Crystal record: HfZrGeSiSe8 (I-4)

HfZrGeSiSe8 was derived from Hf2GeSiO8 (I-4; itself made from HfGeO4 by substitution) by replacing 50% of the Hf by Zr in an ordered pattern, then replacing O by Se.

Method
PBE: plane-wave DFT (VASP), gave the structure
MACE-MPA-0: machine-learned potential, relaxed for itself

Computing times, on virtual CPUs of a shared server
Method | k-points | One run
PBE (VASP) | 6×6×6 | 4.3 min on 2 CPUs
MACE-MPA-0 | n/a | under 1 s on 1 CPU
One run is the wall time to compute the 12-atom cell from scratch, at fixed geometry with those k-points, plus any analysis of its bands, orbitals and charges, which differs between methods.

The density of states is a broadened average over interpolated bands, and can be 20% or more from the value at the Fermi level itself.

Structure
Tetragonal, I-4 (No. 82), with a = 6.268 Å, c = 14.010 Å
Se 8g (0.237, 0.186, 0.3376), 8g (0.185, 0.284, 0.0908)
Si 2d (1/2, 0, 1/4)
Ge 2a (0, 0, 0)
Zr 2b (0, 0, 1/2)
Hf 2c (0, 1/2, 1/4)

Stability
At 0 K, MACE-MPA-0 finds no imaginary vibration in a supercell of 48 atoms.

Properties
Method | Formation energy (eV/atom) | Volume per atom (Å³) | Bulk modulus (GPa) | Density of states within 0.4 eV of E_F (states/eV per atom)
PBE | −0.632 | 22.94 | n/a | 0.28
MACE-MPA-0 | −0.648 | 22.98 | 61 | n/a

It has no band gap in PBE, and the states at the Fermi level are mainly Se p.